KNbI5Cl (P1)

This crystal was built from RbNbCl6 (R-3) by replacing 83.3% of the Cl by I in an ordered pattern, then replacing Rb by K.

How was it computed?
We optimised the atoms and lattice with plane-wave PBEsol in VASP. We then ran G0W0@r2SCAN (VASP) and the hybrid M05-2X (VASP) on the result.

Computing times, on virtual CPUs of a shared AMD EPYC server
Method | k-points | One run
PBEsol (VASP) | 4×4×4 | 4 min on 1 CPU
M05-2X (VASP) | 2×2×2 | 5 min on 4 CPUs
HSE06 (VASP) | 2×2×2 | 4 min on 4 CPUs
G0W0@r2SCAN (VASP) | 2×2×2 | 7.3 min on 16 CPUs
evGW0@r2SCAN (VASP) | 2×2×2 | 21 min on 16 CPUs
One run is the wall time to compute the 8-atom cell from scratch, at fixed geometry with those k-points, plus any analysis of its bands, orbitals and charges, which differs between methods.

An atom moved by 1.8 Å as the cell relaxed, so its bonds may not be those that it was built with. The cell's proportions changed by 43% as it relaxed. The G0W0@r2SCAN gap is rough, as its basis and k-mesh aren't fully converged. Spin-orbit coupling is left out of the properties listed below, though the crystal holds I. The formation energy's elemental references include the I2 molecule. M05-2X is a global hybrid meta-GGA of the Minnesota family, with many parameters that were fitted to molecules. M05-2X typically makes a semiconductor's gap 2.1 eV too wide.

Where are the atoms?
The crystal is triclinic (P1). Its primitive cell in POSCAR format:
KNbI5Cl
1.0
6.0283 4.0298 2.4198
-5.8986 3.055 3.1118
-0.7661 -6.5845 2.3013
I Cl K Nb
5 1 1 1
Direct
0.3411 0.5963 0.0739
0.5022 0.1766 0.2603
0.5161 0.8747 0.7106
0.0752 0.3305 0.366
0.9207 0.7444 0.6148
0.6281 0.434 0.813
0.026 0.8283 0.1887
0.4907 0.515 0.4725

What does the calculation predict?
Property | Method and value
Band gap (eV) | PBEsol gives 0.61, G0W0@r2SCAN gives 1.65, M05-2X gives 3.73
Formation energy (eV/atom) | PBEsol gives −0.991
Volume per atom (Å³) | PBEsol gives 38.83
Harmonic-mean electron mass (m_e) | PBEsol gives 1.037

In PBEsol the gap is indirect; the valence edge is mainly I p; the conduction edge is mainly Nb d. The self-consistent evGW0@r2SCAN in the program VASP gives a band gap of 1.91 eV. r2SCAN in the program GPAW has no result, as its relaxation didn't settle in 14 steps. r2SCAN in the program VASP has no result, as its relaxation didn't settle in 14 steps.